Relaxed structures: HfSi

Films of HfSi with (100) faces were cut to different thicknesses. Each has the bulk's composition, and bare surfaces. The in-plane lattice was held at the bulk's, and all atoms relaxed.

The (100) surface of HfSi (Pnma), 10.2 Å film, relaxed in PBEsol (VASP):
12
Lattice="3.7594 0 0 0 5.2011 0 0 0 22.2209" pbc="T T F"
Hf 0.94 0.574 6.806
Si 0.94 3.228 7.218
Si 2.82 1.908 7.978
Hf 2.82 4.554 8.901
Hf 0.94 1.944 9.897
Si 0.94 4.483 10.821
Si 2.82 0.718 11.4
Hf 2.82 3.257 12.324
Hf 0.94 0.647 13.32
Si 0.94 3.293 14.243
Si 2.82 1.973 15.003
Hf 2.82 4.627 15.415

The (100) surface of HfSi (Pnma), 13.6 Å film, relaxed in PBEsol (VASP):
16
Lattice="3.7594 0 0 0 5.2011 0 0 0 25.6334" pbc="T T F"
Hf 0.94 0.597 6.806
Si 0.94 3.251 7.221
Si 2.82 1.933 7.979
Hf 2.82 4.577 8.894
Hf 0.94 1.955 9.903
Si 0.94 4.491 10.812
Si 2.82 0.734 11.4
Hf 2.82 3.267 12.304
Hf 0.94 0.666 13.329
Si 0.94 3.334 14.233
Si 2.82 1.891 14.822
Hf 2.82 4.556 15.73
Hf 0.94 1.976 16.739
Si 0.94 4.533 17.654
Si 2.82 0.651 18.412
Hf 2.82 3.197 18.828
